Relaxed structures: Ni2AgCu3

Biaxial strain was applied to Ni2AgCu3 in the (001) plane. Positive strain is tensile. Indices refer to the conventional cell of the ordered crystal (Pm). On the hexagonal axes of the simpler crystal in which Cu and Ag aren't told apart, (001) is of the type {0001}. The atoms and the rest of the lattice relaxed, so that the only stress is the imposed one.

Ni2AgCu3 (Pm), relaxed in LDA (VASP):
{"group": "Pm", "cell": {"a": 4.358, "b": 2.564, "c": 6.183, "beta": 91.13}, "sites": [["Ag", "1b", 0.1684, 0.5, 0.3331], ["Cu", "1a", 0.3367, 0, 0.6839], ["Cu", "1a", 0.6681, 0, 0.328], ["Cu", "1b", 0.8251, 0.5, 0.6704], ["Ni", "1a", 0.993, 0, 0.9871], ["Ni", "1b", 0.5089, 0.5, 0.9974]]}

Ni2AgCu3 (Pm), -1.2% biaxial strain in the (001) plane, relaxed in PBEsol (GPAW):
{"group": "Pm", "cell": {"a": 4.362, "b": 2.561, "c": 6.328, "beta": 91.11}, "sites": [["Ag", "1b", 0.1688, 0.5, 0.3333], ["Cu", "1a", 0.3353, 0, 0.6837], ["Cu", "1a", 0.6685, 0, 0.3271], ["Cu", "1b", 0.8258, 0.5, 0.6707], ["Ni", "1a", 0.9943, 0, 0.988], ["Ni", "1b", 0.5072, 0.5, 0.9972]]}

Ni2AgCu3 (Pm), -1.2% biaxial strain in the (001) plane, relaxed in LDA (VASP):
{"group": "Pm", "cell": {"a": 4.306, "b": 2.533, "c": 6.242, "beta": 91.21}, "sites": [["Ag", "1b", 0.1688, 0.5, 0.3335], ["Cu", "1a", 0.3355, 0, 0.684], ["Cu", "1a", 0.6685, 0, 0.3274], ["Cu", "1b", 0.8254, 0.5, 0.6705], ["Ni", "1a", 0.9941, 0, 0.9874], ["Ni", "1b", 0.5076, 0.5, 0.9972]]}

Ni2AgCu3 (Pm), +1.2% biaxial strain in the (001) plane, relaxed in PBEsol (GPAW):
{"group": "Pm", "cell": {"a": 4.468, "b": 2.623, "c": 6.212, "beta": 90.98}, "sites": [["Ag", "1b", 0.1681, 0.5, 0.3327], ["Cu", "1a", 0.3375, 0, 0.6837], ["Cu", "1a", 0.6678, 0, 0.3281], ["Cu", "1b", 0.8249, 0.5, 0.6704], ["Ni", "1a", 0.9918, 0, 0.9875], ["Ni", "1b", 0.5098, 0.5, 0.9976]]}

Ni2AgCu3 (Pm), +1.2% biaxial strain in the (001) plane, relaxed in LDA (VASP):
{"group": "Pm", "cell": {"a": 4.411, "b": 2.595, "c": 6.123, "beta": 91.08}, "sites": [["Ag", "1b", 0.1681, 0.5, 0.3329], ["Cu", "1a", 0.3377, 0, 0.684], ["Cu", "1a", 0.6678, 0, 0.3285], ["Cu", "1b", 0.8244, 0.5, 0.6702], ["Ni", "1a", 0.9916, 0, 0.9868], ["Ni", "1b", 0.5103, 0.5, 0.9976]]}

Ni2AgCu3 (Pm), +2.4% biaxial strain in the (001) plane, relaxed in PBEsol (GPAW):
{"group": "Pm", "cell": {"a": 4.521, "b": 2.654, "c": 6.155, "beta": 90.96}, "sites": [["Ag", "1b", 0.1681, 0.5, 0.3325], ["Cu", "1a", 0.3385, 0, 0.684], ["Cu", "1a", 0.6677, 0, 0.3285], ["Cu", "1b", 0.8241, 0.5, 0.6701], ["Ni", "1a", 0.9902, 0, 0.9871], ["Ni", "1b", 0.5115, 0.5, 0.9979]]}

Ni2AgCu3 (Pm), +2.4% biaxial strain in the (001) plane, relaxed in LDA (VASP):
{"group": "Pm", "cell": {"a": 4.463, "b": 2.625, "c": 6.064, "beta": 91.05}, "sites": [["Ag", "1b", 0.168, 0.5, 0.3327], ["Cu", "1a", 0.3389, 0, 0.6843], ["Cu", "1a", 0.6677, 0, 0.3289], ["Cu", "1b", 0.8235, 0.5, 0.6698], ["Ni", "1a", 0.99, 0, 0.9864], ["Ni", "1b", 0.512, 0.5, 0.9979]]}

Ni2AgCu3 (Pm), +2.4% biaxial strain in the (001) plane, other dimensions held, relaxed in PBEsol (GPAW):
{"group": "Pm", "cell": {"a": 4.52, "b": 2.654, "c": 6.27, "beta": 91.05}, "sites": [["Ag", "1b", 0.1684, 0.5, 0.3325], ["Cu", "1a", 0.3374, 0, 0.6846], ["Cu", "1a", 0.6681, 0, 0.3274], ["Cu", "1b", 0.8245, 0.5, 0.6707], ["Ni", "1a", 0.9908, 0, 0.9873], ["Ni", "1b", 0.5106, 0.5, 0.9975]]}

Ni2AgCu3 (Pm), +2.4% biaxial strain in the (001) plane, other dimensions held, relaxed in LDA (VASP):
{"group": "Pm", "cell": {"a": 4.463, "b": 2.625, "c": 6.183, "beta": 91.16}, "sites": [["Ag", "1b", 0.1684, 0.5, 0.3327], ["Cu", "1a", 0.3377, 0, 0.6849], ["Cu", "1a", 0.6681, 0, 0.3277], ["Cu", "1b", 0.824, 0.5, 0.6705], ["Ni", "1a", 0.9907, 0, 0.9866], ["Ni", "1b", 0.5111, 0.5, 0.9975]]}
